Relaxed structures from a DFT study of Se on N's site in Si2ON2 (Cmc21)

They can include metastable forms and reference structures, such as a clean host or a free molecule. Learned potentials proposed many of the starting structures, and made any amorphous part.

A periodic cell (N31O16SeSi32, net moment 1 μB), relaxed in HSE06:
80
Lattice="8.8846 -5.5009 0 -8.8846 -5.5009 0 0 -5.5009 -9.712" pbc="T T T"
Si -2.838 -12.933 -9.679
Si 7.326 -10.172 -9.707
O 0.024 -15.331 -9.564
O -4.413 -12.596 -9.459
O 4.497 -12.598 -9.513
O 0.041 -9.883 -9.494
N 2.594 -14.427 -9.029
N -6.962 -11.689 -9.024
N 2.025 -11.662 -8.981
N 2.509 -8.899 -8.973
N -2.46 -14.439 -8.912
N -1.901 -11.692 -8.935
N 6.92 -11.653 -8.93
N -2.38 -8.907 -8.947
Si 1.366 -6.464 -7.426
Si -1.476 -11.862 -7.271
Si 1.674 -11.816 -7.307
Si -5.85 -9.112 -7.325
Si -2.739 -9.115 -7.284
Si 2.868 -9.019 -7.297
Si -1.643 -6.387 -7.26
Si 6.032 -9.089 -7.245
O -0.134 -7.029 -7.201
O 0.105 -12.201 -7.064
O -4.283 -9.485 -7.133
O 4.438 -9.294 -7.023
Se 0.793 -4.355 -6.806
N 2.686 -13.01 -6.594
N 1.952 -10.274 -6.557
N 2.443 -7.488 -6.563
N -2.412 -13.095 -6.498
N -1.813 -10.344 -6.518
N -2.545 -7.605 -6.49
N 6.837 -10.403 -6.439
Si 1.61 -10.147 -4.876
Si -6 -7.43 -4.895
Si 5.989 -7.414 -4.853
Si 2.843 -7.344 -4.892
Si -1.517 -10.203 -4.834
Si -2.89 -7.491 -4.822
Si -1.698 -4.709 -4.752
O 4.42 -7.001 -4.698
Si 1.335 -4.597 -4.651
O 0.044 -9.857 -4.562
O -4.447 -7.205 -4.506
O -0.198 -4.353 -4.161
N -1.924 -11.713 -4.093
N 1.988 -11.663 -4.144
N -2.461 -8.98 -4.081
N -6.475 -8.9 -4.096
N 2.527 -8.878 -4.139
N 6.241 -8.944 -4.089
N -2.005 -6.239 -4.053
N 1.88 -6.141 -4.115
Si 2.879 -9.046 -2.459
Si -7.277 -6.31 -2.468
Si -2.855 -9.113 -2.416
Si -1.581 -6.358 -2.397
Si 1.562 -6.315 -2.422
Si 7.344 -6.349 -2.426
Si -2.889 -3.585 -2.395
Si 2.884 -3.558 -2.446
O 0.04 -12.146 -2.212
O -4.439 -9.415 -2.226
O -0.001 -6.652 -2.154
O 4.429 -9.375 -2.125
N -1.955 -10.359 -1.655
N 1.961 -10.299 -1.723
N 6.446 -7.595 -1.663
N -6.341 -7.544 -1.701
N 2.521 -7.536 -1.71
N -1.979 -4.85 -1.652
N 1.958 -4.799 -1.692
N -2.471 -7.618 -1.635
Si 2.928 -7.412 -0.041
Si -1.533 -4.685 -0.002
Si 1.613 -4.665 -0.015
Si -7.271 -4.64 -0.046
Si -2.817 -1.923 0
Si 2.906 -1.903 -0.033

A periodic cell (N31O16SeSi32, charge -1), relaxed in HSE06:
80
Lattice="8.8846 -5.5009 0 -8.8846 -5.5009 0 0 -5.5009 -9.712" pbc="T T T"
Si -2.906 -12.953 -9.682
Si -7.297 -10.169 -9.652
Si -1.614 -10.195 -9.694
Si 1.542 -10.191 -9.69
Si 7.288 -10.208 -9.669
Si 2.815 -7.421 -9.644
O -0.009 -15.394 -9.454
O -4.483 -12.671 -9.454
O -0.032 -9.917 -9.47
N 2.508 -14.365 -9.006
N -2.505 -8.943 -8.974
N -2.504 -14.449 -8.918
N -2.012 -11.696 -8.938
N 1.959 -11.686 -8.935
N 6.858 -11.7 -8.908
N 2.411 -8.929 -8.91
N -6.892 -11.624 -8.819
O -4.26 -7.893 -7.642
Si -5.642 -8.691 -7.466
Si 1.502 -11.867 -7.281
Si -1.619 -11.811 -7.268
Si 5.966 -9.087 -7.256
Si -2.948 -9.001 -7.283
Si 2.802 -9.097 -7.248
Si -1.595 -6.35 -7.246
O -0.059 -12.209 -7.099
O -0.003 -6.54 -7.105
Si 1.58 -6.245 -7.101
O 4.385 -9.39 -7.042
Se -4.681 -10.445 -6.585
N 2.289 -13.167 -6.479
N -2.533 -13.074 -6.501
N 1.905 -10.373 -6.506
N 6.846 -10.351 -6.499
N -1.839 -10.277 -6.546
N 2.436 -7.612 -6.451
N -2.231 -7.665 -6.38
Si 1.546 -4.833 -4.987
Si -1.558 -10.18 -4.863
Si 1.567 -10.254 -4.825
Si -6.078 -7.537 -4.85
Si -2.862 -7.485 -4.828
Si 2.862 -7.512 -4.794
Si 6.014 -7.451 -4.82
Si -1.619 -4.719 -4.843
O -4.478 -7.258 -4.71
O -0.024 -4.475 -4.701
O 0.013 -9.924 -4.529
O 4.435 -7.24 -4.517
N -1.975 -11.685 -4.088
N 1.971 -11.749 -4.061
N -6.5 -9.03 -4.104
N 2.491 -9.027 -4.074
N 6.427 -8.946 -4.068
N 1.945 -6.255 -4.079
N -2.469 -8.967 -4.04
N -2.065 -6.181 -4.046
Si -2.906 -9.12 -2.397
Si 2.846 -9.125 -2.402
Si -7.312 -6.364 -2.393
Si -1.653 -6.35 -2.401
Si 1.498 -6.356 -2.441
Si 7.3 -6.338 -2.416
Si -2.866 -3.583 -2.405
Si 2.805 -3.634 -2.431
O -0.007 -12.119 -2.189
O -4.493 -9.415 -2.213
O 4.433 -9.359 -2.171
O -0.074 -6.648 -2.216
N 2.345 -7.634 -1.709
N 6.464 -7.613 -1.653
N -1.993 -10.355 -1.625
N 1.981 -10.383 -1.611
N -6.453 -7.63 -1.617
N -2.54 -7.609 -1.638
N -2.002 -4.854 -1.643
N 1.918 -4.877 -1.645
O 4.403 -6.964 -0.211
Si 2.847 -7.372 -0.105
Si -2.934 -1.931 -0.002

A periodic cell (N31O16SeSi32, charge -2, net moment 1 μB), relaxed in HSE06:
80
Lattice="8.8846 -5.5009 0 -8.8846 -5.5009 0 0 -5.5009 -9.712" pbc="T T T"
Si -2.871 -12.973 -9.682
Si -1.574 -10.209 -9.687
Si -7.258 -10.137 -9.687
Si -2.816 -7.431 -9.702
Si 2.828 -7.373 -9.673
O -4.445 -12.632 -9.478
O 4.514 -12.511 -9.529
O -0.007 -9.872 -9.454
N 2.648 -14.4 -9.051
N 1.996 -11.644 -8.969
N -2.464 -14.48 -8.933
N -1.939 -11.724 -8.931
N 7.003 -11.703 -8.935
N -2.498 -8.956 -8.943
N 2.471 -8.894 -8.945
N -6.923 -11.613 -8.843
Si -1.537 -11.838 -7.26
Si 1.649 -11.747 -7.287
Si -2.929 -9.118 -7.273
Si 6.063 -9.135 -7.255
Si -6.103 -9.032 -7.287
Si 2.888 -8.999 -7.274
Si -1.561 -6.412 -7.246
Se 0.442 -14.756 -7.136
O -4.488 -9.416 -7.07
O 4.468 -9.345 -7.08
Si 1.499 -6.177 -7.068
O 0.052 -11.889 -6.996
O -0.033 -6.88 -7.029
N 2.674 -12.905 -6.577
N -2.395 -13.13 -6.506
N -2.018 -10.361 -6.504
N 1.998 -10.246 -6.518
N -2.547 -7.624 -6.506
N 2.544 -7.522 -6.503
N -2.061 -4.953 -6.44
Si 1.517 -4.8 -5.127
Si -1.569 -10.2 -4.855
Si 1.593 -10.144 -4.859
Si -6.046 -7.437 -4.88
Si -2.923 -7.488 -4.833
Si 6.085 -7.484 -4.844
Si 2.92 -7.411 -4.841
Si -1.568 -4.791 -4.795
O 0.002 -9.841 -4.641
O 4.52 -7.186 -4.606
O -4.476 -7.188 -4.515
O -0.015 -4.668 -4.41
N -6.523 -8.94 -4.186
N -1.901 -11.721 -4.098
N 1.953 -11.661 -4.109
N -2.509 -8.99 -4.081
N 6.464 -8.978 -4.071
N 2.51 -8.923 -4.076
N 2.085 -6.158 -4.065
N -2.032 -6.266 -4.04
Si 1.593 -6.308 -2.458
Si 2.771 -3.566 -2.51
Si -2.937 -9.123 -2.423
Si 2.91 -9.053 -2.411
Si -1.562 -6.403 -2.404
Si -7.278 -6.287 -2.428
Si 7.324 -6.342 -2.423
Si -2.811 -3.615 -2.41
O -4.525 -9.371 -2.259
O 0.021 -12.045 -2.182
O 4.493 -9.357 -2.198
O 0.021 -6.705 -2.213
N -2.083 -10.395 -1.655
N 2.068 -10.334 -1.65
N -6.434 -7.568 -1.658
N 2.533 -7.532 -1.683
N 1.902 -4.795 -1.675
N -2.481 -7.643 -1.635
N 6.493 -7.63 -1.648
N -1.949 -4.891 -1.64
O 0.021 -9.843 -0.128
Si 2.938 -7.381 -0.026
Si 7.337 -4.699 -0.024
Si 1.579 -4.646 -0.002

A periodic cell (N31O16SeSi32, charge -3), relaxed in HSE06:
80
Lattice="8.8846 -5.5009 0 -8.8846 -5.5009 0 0 -5.5009 -9.712" pbc="T T T"
Si -2.888 -12.965 -9.701
Si 2.951 -12.909 -9.675
Si -1.571 -10.209 -9.686
Si 1.594 -10.162 -9.685
Si 2.804 -7.352 -9.627
O -4.456 -12.602 -9.483
O 4.526 -12.487 -9.517
Si -7.371 -10.075 -9.52
O 0 -9.889 -9.441
N -2.525 -14.486 -8.975
N 7.007 -11.7 -8.968
N -2.51 -8.959 -8.95
N -6.17 -8.912 -8.954
N -1.941 -11.727 -8.937
N 2.003 -11.654 -8.922
N 2.474 -8.902 -8.916
N -6.974 -11.638 -8.785
Se 0.273 -14.855 -7.566
Si -1.542 -11.845 -7.266
Si 6.062 -9.153 -7.283
Si -2.951 -9.121 -7.274
Si 2.885 -9.037 -7.25
Si -1.591 -6.415 -7.279
Si 1.635 -11.771 -7.243
O 4.467 -9.357 -7.074
Si -6.13 -9.059 -7.126
O -0.119 -7.04 -7.057
Si 1.386 -6.312 -7.053
O 0.038 -11.916 -6.967
O -4.491 -9.448 -7.014
N -2.392 -13.148 -6.524
N 2.619 -12.916 -6.488
N -2.013 -10.359 -6.518
N 1.99 -10.268 -6.476
N -2.6 -7.612 -6.528
N 2.518 -7.579 -6.471
N -2.12 -4.984 -6.443
Si 1.696 -4.78 -5.292
Si -1.59 -10.191 -4.863
Si 6.112 -7.511 -4.858
Si -1.479 -4.776 -4.863
Si 1.581 -10.135 -4.813
Si -6.035 -7.396 -4.791
Si -2.91 -7.445 -4.846
Si 2.926 -7.438 -4.82
O 0.099 -4.542 -4.694
O -0.019 -9.836 -4.633
O 4.538 -7.272 -4.625
O -4.445 -7.083 -4.496
N -1.92 -11.717 -4.115
N -2.535 -8.971 -4.097
N 6.55 -8.987 -4.079
N -6.49 -8.878 -4.099
N -1.921 -6.257 -4.076
N 2.168 -6.114 -4.083
N 1.963 -11.618 -4.031
N 2.475 -8.91 -4.016
Si 1.668 -6.289 -2.468
Si 2.76 -3.517 -2.455
Si -2.948 -9.106 -2.429
Si -1.511 -6.398 -2.421
Si 7.304 -6.329 -2.433
Si -2.783 -3.627 -2.432
Si 2.912 -9.074 -2.348
O 0.078 -6.668 -2.256
Si -7.283 -6.237 -2.345
O 0.002 -12.019 -2.203
O 4.519 -9.363 -2.248
O -4.53 -9.282 -2.2
N -2.172 -10.418 -1.671
N -2.451 -7.625 -1.652
N 6.497 -7.642 -1.663
N -6.485 -7.552 -1.587
N 2.558 -7.532 -1.64
N -1.916 -4.893 -1.648
N 1.933 -4.795 -1.643
N 2.122 -10.333 -1.53
O -0.022 -9.856 -0.478
Si 7.338 -4.684 -0.053
Si -2.817 -1.929 -0.008

A periodic cell (N31O16SeSi32, charge -5), relaxed in HSE06:
80
Lattice="8.8846 -5.5009 0 -8.8846 -5.5009 0 0 -5.5009 -9.712" pbc="T T T"
Si -2.927 -12.96 -9.668
Si 2.936 -12.966 -9.678
Si -1.578 -10.203 -9.659
Si 1.604 -10.187 -9.674
Si -7.344 -10.115 -9.684
Si -2.806 -7.404 -9.685
Si 2.762 -7.368 -9.686
Si 7.462 -10.136 -9.648
O -4.493 -12.586 -9.462
O 4.515 -12.519 -9.53
O 0.002 -9.917 -9.44
N 1.722 -6.226 -9.063
N -2.551 -14.471 -8.954
N -6.179 -8.985 -9.041
N -1.967 -11.717 -8.91
N 2 -11.687 -8.938
N 7.009 -11.683 -8.934
N -2.489 -8.942 -8.922
N 2.488 -8.918 -8.939
Se 0.148 -14.882 -7.662
Si 6.069 -9.148 -7.252
Si 2.883 -8.987 -7.259
Si -1.495 -6.391 -7.251
Si -1.528 -11.851 -7.243
Si 1.674 -11.814 -7.246
Si -6.169 -9.425 -7.166
Si -2.922 -9.112 -7.24
O 4.467 -9.346 -7.067
O -0.015 -6.956 -7.083
Si 1.532 -6.046 -7.147
O 0.054 -11.926 -6.978
O -4.442 -9.452 -6.975
N -2.413 -13.127 -6.487
N 2.619 -12.989 -6.55
N -1.971 -10.357 -6.49
N 1.998 -10.259 -6.515
N -2.507 -7.619 -6.495
N 2.561 -7.508 -6.518
N -2.149 -4.991 -6.388
Si 1.533 -4.708 -5.188
Si -6.039 -7.471 -4.877
Si 2.887 -7.374 -4.861
Si -1.552 -10.192 -4.835
Si 1.625 -10.15 -4.849
Si -2.894 -7.464 -4.834
Si 6.061 -7.465 -4.827
Si -1.56 -4.751 -4.798
O 0.023 -9.852 -4.616
O 4.502 -7.141 -4.598
O -4.445 -7.156 -4.538
O -0.033 -4.442 -4.446
N -1.913 -11.708 -4.076
N 1.99 -11.653 -4.105
N -2.482 -8.97 -4.054
N 6.421 -8.965 -4.06
N -6.494 -8.885 -4.057
N 2.526 -8.903 -4.081
N -1.976 -6.248 -4.027
N 2.083 -6.131 -4.043
Si 2.803 -3.55 -2.456
Si -2.908 -9.132 -2.382
Si 2.909 -9.049 -2.403
Si -1.548 -6.386 -2.383
Si -7.24 -6.285 -2.422
Si 1.632 -6.294 -2.439
Si 7.34 -6.31 -2.389
Si -2.803 -3.591 -2.394
O 0.042 -12.061 -2.236
O -4.492 -9.37 -2.203
O 4.507 -9.306 -2.187
O 0.036 -6.653 -2.183
N 2.138 -10.35 -1.671
N -6.399 -7.57 -1.657
N 2.53 -7.541 -1.652
N -2.116 -10.412 -1.604
N -2.486 -7.617 -1.62
N 6.528 -7.626 -1.626
N -1.953 -4.877 -1.619
N 1.938 -4.8 -1.63
O 0.021 -9.759 -0.621

A periodic cell (N31O16SeSi32, charge -4, net moment 1 μB), relaxed in HSE06:
80
Lattice="8.8846 -5.5009 0 -8.8846 -5.5009 0 0 -5.5009 -9.712" pbc="T T T"
Si -2.911 -12.959 -9.684
Si 2.952 -12.937 -9.681
Si -1.572 -10.204 -9.673
Si 1.601 -10.179 -9.677
Si 7.399 -10.153 -9.711
Si -2.804 -7.41 -9.703
Si 2.78 -7.363 -9.656
Si -7.363 -10.088 -9.596
O -4.478 -12.596 -9.474
O 4.527 -12.497 -9.527
O 0.004 -9.913 -9.436
N -2.539 -14.474 -8.962
N 7.017 -11.685 -8.953
N -6.166 -8.944 -9.001
N -1.96 -11.717 -8.924
N 2.009 -11.674 -8.93
N -2.486 -8.942 -8.937
N 2.48 -8.913 -8.926
N 1.817 -6.182 -8.923
Se 0.215 -14.925 -7.624
Si -1.533 -11.847 -7.257
Si -2.914 -9.104 -7.257
Si 6.058 -9.145 -7.266
Si 2.877 -9.009 -7.253
Si -1.528 -6.387 -7.265
Si 1.659 -11.807 -7.249
Si -6.13 -9.239 -7.152
O 4.462 -9.345 -7.067
O -0.059 -7 -7.064
Si 1.447 -6.162 -7.093
O 0.049 -11.948 -6.99
O -4.441 -9.429 -6.99
N -2.402 -13.133 -6.505
N 2.603 -12.99 -6.526
N -1.973 -10.352 -6.506
N 1.999 -10.277 -6.497
N -2.536 -7.604 -6.512
N 2.533 -7.538 -6.498
N -2.14 -4.979 -6.412
Si 1.597 -4.754 -5.223
Si -1.563 -10.188 -4.848
Si 1.61 -10.149 -4.832
Si -2.903 -7.455 -4.844
Si 6.082 -7.48 -4.842
Si -6.044 -7.449 -4.838
Si 2.904 -7.405 -4.843
Si -1.537 -4.759 -4.822
O 0.01 -9.846 -4.621
O 4.516 -7.188 -4.616
O -4.452 -7.133 -4.534
O 0.015 -4.493 -4.548
N -1.914 -11.709 -4.096
N 1.977 -11.645 -4.072
N -2.503 -8.968 -4.077
N 6.469 -8.969 -4.068
N -6.498 -8.892 -4.072
N 2.512 -8.913 -4.053
N 2.116 -6.127 -4.059
N -1.966 -6.248 -4.046
Si 1.644 -6.296 -2.45
Si 2.78 -3.538 -2.451
Si -2.928 -9.117 -2.408
Si 2.91 -9.065 -2.375
Si -1.535 -6.389 -2.401
Si -7.261 -6.262 -2.385
Si 7.322 -6.315 -2.411
Si -2.796 -3.604 -2.409
O 0.022 -12.037 -2.218
O -4.512 -9.326 -2.205
O 4.512 -9.334 -2.205
O 0.051 -6.663 -2.218
N -2.147 -10.412 -1.637
N 2.129 -10.345 -1.6
N -6.449 -7.566 -1.621
N -2.473 -7.618 -1.636
N 6.514 -7.629 -1.645
N 2.543 -7.538 -1.648
N -1.932 -4.88 -1.633
N 1.935 -4.803 -1.633
O -0.002 -9.787 -0.567

A periodic cell (N31O16SeSi32, charge +1), relaxed in DD-RSH-CAM:
80
Lattice="8.8846 -5.5009 0 -8.8846 -5.5009 0 0 -5.5009 -9.712" pbc="T T T"
Si -2.813 -12.956 -9.681
Si -1.57 -10.193 -9.702
Si 7.335 -10.204 -9.698
Si -2.844 -7.442 -9.706
O 0.035 -15.436 -9.525
O -4.39 -12.676 -9.485
O 4.47 -12.633 -9.517
O 0.005 -9.888 -9.516
N 2.546 -14.375 -9.06
N -6.901 -11.697 -9.016
N 2.009 -11.631 -8.983
N 2.484 -8.891 -8.954
N -2.404 -14.445 -8.909
N -1.93 -11.693 -8.923
N 6.888 -11.678 -8.923
N -2.461 -8.939 -8.924
Si 1.42 -6.59 -7.461
Si -5.866 -8.861 -7.436
Si -1.521 -11.851 -7.264
Si 1.623 -11.751 -7.316
Si -2.839 -9.125 -7.266
Si 2.93 -9.057 -7.298
Si 6.086 -9.1 -7.253
Si -1.638 -6.405 -7.27
O -0.109 -6.962 -7.208
O 0.068 -12.095 -7.07
O -4.434 -9.438 -7.08
O 4.496 -9.331 -7.066
Se -7.685 -9.959 -6.738
N 2.632 -12.943 -6.574
N 2.48 -7.547 -6.552
N -2.392 -13.115 -6.488
N -1.955 -10.366 -6.498
N 1.987 -10.267 -6.542
N -2.549 -7.618 -6.489
N -1.912 -4.884 -6.468
Si 1.587 -10.149 -4.875
Si -5.996 -7.396 -4.862
Si 2.855 -7.383 -4.875
Si -1.558 -10.218 -4.833
Si -2.879 -7.49 -4.812
Si 6.004 -7.437 -4.848
Si -1.662 -4.719 -4.762
O 0.013 -9.92 -4.651
O 4.429 -7.096 -4.709
O -4.44 -7.218 -4.559
Si 1.406 -4.61 -4.551
O -0.147 -4.402 -4.248
N -1.96 -11.712 -4.072
N 1.996 -11.646 -4.12
N -2.449 -8.972 -4.065
N 6.305 -8.952 -4.081
N -6.448 -8.875 -4.064
N 2.471 -8.883 -4.116
N -2.011 -6.23 -4.051
N 1.944 -6.147 -4.081
Si 2.87 -9.044 -2.454
Si -7.285 -6.306 -2.453
Si -2.836 -9.109 -2.401
Si 7.336 -6.353 -2.415
Si -1.583 -6.348 -2.393
Si 1.561 -6.309 -2.41
Si -2.885 -3.586 -2.399
Si 2.911 -3.541 -2.417
O 0.034 -12.104 -2.23
O -4.419 -9.362 -2.213
O 4.426 -9.314 -2.178
O -0.002 -6.585 -2.185
N 1.982 -10.304 -1.702
N -6.357 -7.543 -1.688
N 2.49 -7.536 -1.709
N 1.97 -4.789 -1.687
N -1.962 -10.369 -1.639
N -2.427 -7.625 -1.627
N 6.461 -7.61 -1.643
N -2.011 -4.857 -1.64
Si 2.904 -7.36 -0.076
Si -7.275 -4.667 -0.047
Si 1.577 -4.637 -0.019
Si 2.933 -1.922 -0.038

A periodic cell (N31O16SeSi32, net moment 1 μB), relaxed in DD-RSH-CAM:
80
Lattice="8.8846 -5.5009 0 -8.8846 -5.5009 0 0 -5.5009 -9.712" pbc="T T T"
Si -2.835 -12.936 -9.676
Si 7.324 -10.179 -9.705
O 0.026 -15.413 -9.572
O -4.413 -12.66 -9.495
O 4.494 -12.671 -9.549
O 0.049 -9.952 -9.528
N 2.551 -14.424 -9.013
N -6.924 -11.695 -9.01
N 2.055 -11.662 -8.966
N 2.483 -8.902 -8.957
N -2.419 -14.425 -8.904
N -1.937 -11.678 -8.926
N 6.872 -11.638 -8.922
N -2.324 -8.89 -8.944
Si 1.37 -6.498 -7.437
Si -1.491 -11.844 -7.271
Si 1.666 -11.807 -7.304
Si -5.84 -9.073 -7.328
Si -2.719 -9.083 -7.293
Si 2.878 -9.027 -7.291
O -0.141 -6.999 -7.263
Si -1.646 -6.374 -7.266
O -4.268 -9.358 -7.212
Si 6.042 -9.076 -7.247
O 0.091 -12.13 -7.096
O 4.451 -9.256 -7.059
Se 0.834 -4.396 -6.764
N 2.629 -13.015 -6.57
N -2.394 -13.092 -6.49
N -1.864 -10.343 -6.507
N 1.992 -10.287 -6.539
N -2.5 -7.598 -6.468
N 2.417 -7.516 -6.546
N 6.837 -10.392 -6.437
Si 1.611 -10.163 -4.87
Si -6.006 -7.443 -4.882
Si 2.837 -7.365 -4.883
Si 5.988 -7.416 -4.854
Si -1.526 -10.206 -4.835
Si -2.886 -7.492 -4.816
O 4.414 -7.068 -4.721
Si -1.705 -4.713 -4.749
O 0.041 -9.926 -4.609
O -4.449 -7.273 -4.55
Si 1.334 -4.615 -4.622
O -0.202 -4.411 -4.178
N -1.966 -11.696 -4.081
N 2.021 -11.66 -4.122
N -2.423 -8.965 -4.066
N -6.505 -8.898 -4.074
N 2.486 -8.881 -4.119
N 6.276 -8.93 -4.08
N 1.911 -6.144 -4.096
N -2.049 -6.222 -4.034
Si -7.278 -6.307 -2.459
Si -2.85 -9.093 -2.412
Si 2.873 -9.04 -2.449
Si -1.587 -6.341 -2.391
Si 1.561 -6.312 -2.413
Si 7.338 -6.332 -2.425
Si -2.885 -3.566 -2.394
Si 2.883 -3.554 -2.438
O -4.434 -9.347 -2.254
O 0.034 -12.082 -2.249
O 4.431 -9.307 -2.164
O -0.007 -6.594 -2.187
N 1.996 -10.311 -1.706
N -6.38 -7.559 -1.685
N 6.473 -7.589 -1.655
N 2.479 -7.549 -1.689
N 1.997 -4.813 -1.676
N -1.979 -10.352 -1.647
N -2.442 -7.613 -1.623
N -2.004 -4.843 -1.643
Si 2.921 -7.428 -0.034
Si -7.269 -4.659 -0.039
Si -1.528 -4.689 -0.002
Si 1.622 -4.68 -0.009
Si -2.816 -1.928 0.001
Si 2.905 -1.923 -0.03

A periodic cell (N31O16SeSi32, charge -1), relaxed in DD-RSH-CAM:
80
Lattice="8.8846 -5.5009 0 -8.8846 -5.5009 0 0 -5.5009 -9.712" pbc="T T T"
Si -2.903 -12.955 -9.679
Si -1.612 -10.199 -9.692
Si 1.549 -10.198 -9.691
Si 7.286 -10.211 -9.669
Si -7.297 -10.18 -9.649
Si 2.814 -7.428 -9.645
O -0.009 -15.443 -9.483
O -4.483 -12.717 -9.485
O -0.027 -9.975 -9.505
N 2.487 -14.366 -8.994
N -2.471 -8.935 -8.962
N -2.48 -14.441 -8.91
N -2.029 -11.69 -8.927
N 1.988 -11.68 -8.929
N 6.835 -11.691 -8.902
N 2.395 -8.927 -8.903
N -6.888 -11.633 -8.815
O -4.258 -7.945 -7.639
Si -5.65 -8.696 -7.464
Si 1.522 -11.855 -7.28
Si -1.606 -11.801 -7.266
Si 5.976 -9.073 -7.254
Si -2.939 -8.998 -7.282
Si 2.807 -9.087 -7.247
Si -1.61 -6.341 -7.245
O -0.041 -12.148 -7.123
O 4.393 -9.323 -7.067
O -0.025 -6.511 -7.13
Si 1.555 -6.261 -7.105
Se -4.693 -10.45 -6.585
N 2.304 -13.153 -6.479
N -2.496 -13.074 -6.492
N 1.942 -10.374 -6.496
N -1.851 -10.278 -6.535
N 6.827 -10.349 -6.488
N -2.246 -7.653 -6.379
N 2.402 -7.62 -6.442
Si 1.529 -4.843 -4.964
Si -1.558 -10.187 -4.857
Si 1.576 -10.26 -4.823
Si -6.075 -7.543 -4.847
Si -2.866 -7.49 -4.824
Si 2.855 -7.516 -4.796
Si 6.013 -7.455 -4.822
Si -1.63 -4.725 -4.836
O -4.477 -7.307 -4.714
O -0.04 -4.526 -4.694
O 0.016 -9.982 -4.562
O 4.431 -7.288 -4.567
N -2.003 -11.68 -4.077
N 1.996 -11.746 -4.053
N -6.525 -9.025 -4.097
N 2.464 -9.016 -4.061
N 6.439 -8.94 -4.06
N 1.967 -6.252 -4.063
N -2.441 -8.958 -4.033
N -2.09 -6.179 -4.037
Si -2.9 -9.107 -2.397
Si 2.843 -9.116 -2.398
Si -7.312 -6.355 -2.393
Si -1.652 -6.338 -2.399
Si 1.506 -6.348 -2.432
Si 7.295 -6.329 -2.414
Si -2.869 -3.573 -2.402
Si 2.806 -3.623 -2.431
O -0.009 -12.062 -2.221
O -4.489 -9.353 -2.245
O 4.43 -9.308 -2.197
O -0.071 -6.585 -2.24
N 2.331 -7.634 -1.695
N -2.017 -10.355 -1.617
N 2.002 -10.384 -1.602
N -6.478 -7.63 -1.611
N -2.51 -7.609 -1.627
N 6.479 -7.611 -1.647
N -2.029 -4.854 -1.634
N 1.949 -4.877 -1.637
O 4.407 -7.04 -0.199
Si 2.847 -7.385 -0.098
Si -2.924 -1.938 -0.002

A periodic cell (N31O16SeSi32, charge -2, net moment 1 μB), relaxed in DD-RSH-CAM:
80
Lattice="8.8846 -5.5009 0 -8.8846 -5.5009 0 0 -5.5009 -9.712" pbc="T T T"
Si -2.873 -12.971 -9.679
Si -7.259 -10.158 -9.677
Si -1.572 -10.209 -9.689
Si -2.813 -7.433 -9.701
Si 2.827 -7.391 -9.67
O 4.512 -12.573 -9.563
O -4.45 -12.688 -9.508
O 0.001 -9.935 -9.501
N 2.627 -14.402 -9.055
N 2.024 -11.645 -8.961
N -2.435 -14.463 -8.924
N -1.974 -11.706 -8.921
N 6.963 -11.686 -8.923
N -2.447 -8.937 -8.93
N 2.446 -8.899 -8.932
N -6.899 -11.624 -8.831
Si -1.54 -11.823 -7.261
Si 1.647 -11.751 -7.288
Si -2.901 -9.095 -7.271
Si 6.061 -9.115 -7.254
Si -6.076 -9.016 -7.303
Si 2.885 -9.008 -7.269
Si -1.566 -6.386 -7.244
O 0.048 -11.856 -7.053
O -4.46 -9.331 -7.117
O 4.47 -9.295 -7.109
Se -8.405 -9.245 -7.098
O -0.036 -6.816 -7.061
Si 1.509 -6.189 -7.06
N 2.657 -12.908 -6.569
N -2.383 -13.118 -6.498
N -2.027 -10.355 -6.493
N 2.021 -10.265 -6.507
N -2.506 -7.616 -6.489
N 2.506 -7.55 -6.486
N -2.075 -4.935 -6.434
Si 1.501 -4.825 -5.101
Si 1.599 -10.168 -4.854
Si -6.041 -7.459 -4.88
Si -1.569 -10.204 -4.85
Si -2.913 -7.49 -4.828
Si 6.07 -7.481 -4.844
Si 2.904 -7.432 -4.835
Si -1.583 -4.786 -4.79
O 0.007 -9.916 -4.665
O -4.47 -7.257 -4.55
O 4.503 -7.239 -4.638
O -0.031 -4.713 -4.428
N -6.534 -8.955 -4.177
N -1.949 -11.707 -4.086
N 1.987 -11.672 -4.098
N -2.466 -8.973 -4.066
N 6.477 -8.962 -4.061
N 2.481 -8.932 -4.064
N -2.069 -6.246 -4.025
N 2.082 -6.177 -4.05
Si 2.783 -3.568 -2.505
Si -2.922 -9.106 -2.419
Si 2.898 -9.057 -2.406
Si -1.573 -6.38 -2.399
Si -7.279 -6.29 -2.426
Si 1.588 -6.309 -2.447
Si 7.321 -6.326 -2.423
Si -2.819 -3.595 -2.407
O -4.509 -9.316 -2.285
O 0.017 -12.002 -2.231
O 4.486 -9.296 -2.221
O 0.008 -6.64 -2.224
N 2.497 -7.548 -1.673
N 1.947 -4.811 -1.666
N -2.084 -10.383 -1.645
N 2.08 -10.346 -1.639
N -6.463 -7.58 -1.649
N -2.461 -7.635 -1.624
N 6.513 -7.62 -1.641
N -1.982 -4.881 -1.631
O 0.024 -9.913 -0.102
Si 2.934 -7.393 -0.03
Si 1.588 -4.661 -0.003
Si 7.337 -4.698 -0.016
